Monoclinic Mg3Zn2S2SeTe2 from first principles

This crystal was built from Zn5S2SeTe2 (Cm; itself made from ZnTe by substitution) by replacing 60% of the Zn by Mg in an ordered pattern.

The geometry is from r2SCAN (our DFT code, 500 eV cutoff) under symmetry constraints. Single-point runs followed with the hybrid HSE06 (VASP) and the hybrid DD-RSH-CAM+SOC (our DFT code). Values from PBEsol (our DFT code) follow a separate relaxation.

Computing times, on virtual CPUs of a shared AMD EPYC server
Method | k-points | One run
r2SCAN (our DFT code) | 6×6×6 | 3.5 min on 1 CPU
PBEsol (our DFT code) | 6×6×6 | 2 min on 1 CPU
v2-sregTM (VASP) | 6×6×6 | not given
mBJ (VASP) | 6×6×6 | not given
HSE06 (VASP) | 3×3×3 | not given
DD-RSH-CAM+SOC (our DFT code) | 3×3×3 | 6 min on 4 CPUs
One run is the wall time to compute the 10-atom cell from scratch, at fixed geometry with those k-points, plus any analysis of its bands, orbitals and charges, which differs between methods. One run of DD-RSH-CAM+SOC (our DFT code) leaves out the run for its permittivity.

The formation energy's elemental references include the S8 molecule. DD-RSH-CAM is a range-separated dielectric-dependent hybrid on PBE, with full exact exchange at short range and a share 1/ε∞ at long range. Its range is here the published mean, and isn't fitted. By the cell's electronic permittivity in r2SCAN, 1/ε∞ is 19.0%.

The crystal is monoclinic (Cm). Its primitive cell in extended XYZ format, in Å:
10
Lattice="1.2012 -3.9815 0 6.1173 4.0176 -0.0798 1.0962 2.5027 8.8028" pbc="T T T"
S 2.258 -1.491 4.056
S 7.204 4.346 7.235
Zn 1.116 0.337 2.949
Zn 7.348 2.217 6.069
Mg 4.636 -0.773 4.084
Mg 3.353 1.012 7.906
Mg 5.113 1.543 0.669
Se 5.007 3.683 2.083
Te 4.853 1.464 5.651
Te 2.44 0.736 0.693

Band gap (eV): r2SCAN gives 1.90, HSE06 gives 2.30, PBEsol gives 1.25, DD-RSH-CAM+SOC gives 2.77
Formation energy (eV/atom): r2SCAN gives −1.070, PBEsol gives −0.865
Volume per atom (Å³): r2SCAN gives 25.75, PBEsol gives 25.33
Mean static permittivity: r2SCAN gives 8.4
Harmonic-mean electron mass (m_e): r2SCAN gives 0.209, PBEsol gives 0.167
Mean electronic permittivity: r2SCAN gives 5.26

In r2SCAN the gap is nearly direct; the valence edge is mainly Te p.

At 0 K, r2SCAN finds no imaginary vibration at the zone centre. Its r2SCAN energy of mixing from Zn5S2SeTe2 and Mg5S2SeTe2 in the Cm structure is +42 meV/atom.